Relaxed structures: GeSb2Se2Te2

One point defect at a time was put into GeSb2Se2Te2: Se vacancy (next to 3 Sb); Li interstitial. The perfect cell has 28 atoms. Its lattice was held, and the atoms relaxed.

A neutral Se vacancy (next to 3 Sb) in GeSb2Se2Te2 (R3m), 28-atom cell, relaxed in rev-vdW-DF2 (VASP):
{"group": "R3m", "cell": {"a": 8.294, "c": 40.117}, "sites": [["Ge", "3a", 0, 0, 0.5628], ["Ge", "9b", 0.1678, 0.3356, 0.8964], ["Sb", "3a", 0, 0, 0.4354], ["Sb", "3a", 0, 0, 0.9991], ["Sb", "9b", 0.1684, 0.3368, 0.3304], ["Sb", "9b", 0.1721, 0.3443, 0.7673], ["Se", "3a", 0, 0, 0.867], ["Se", "9b", 0.0009, 0.5004, 0.866], ["Se", "9b", 0.1689, 0.3378, 0.4703], ["Te", "3a", 0, 0, 0.2861], ["Te", "3a", 0, 0, 0.7187], ["Te", "9b", 0.1681, 0.3362, 0.0484], ["Te", "9b", 0.1686, 0.3372, 0.6189]]}

A neutral Li interstitial in GeSb2Se2Te2 (R3m), 28-atom cell, relaxed in rev-vdW-DF2 (VASP):
{"group": "R3m", "cell": {"a": 8.294, "c": 40.117}, "sites": [["Ge", "3a", 0, 0, 0.5697], ["Ge", "9b", 0.0077, 0.5038, 0.5648], ["Li", "3a", 0, 0, 0.5013], ["Sb", "3a", 0, 0, 0.4263], ["Sb", "3a", 0, 0, 0.9943], ["Sb", "9b", 0.0003, 0.5001, 0.9975], ["Sb", "9b", 0.1685, 0.3369, 0.7672], ["Se", "3a", 0, 0, 0.1386], ["Se", "3a", 0, 0, 0.8668], ["Se", "9b", 0.0012, 0.5006, 0.1356], ["Se", "9b", 0.1702, 0.3403, 0.2028], ["Te", "3a", 0, 0, 0.2855], ["Te", "3a", 0, 0, 0.7152], ["Te", "9b", 0.0007, 0.5004, 0.2852], ["Te", "9b", 0.0063, 0.5032, 0.7139]]}
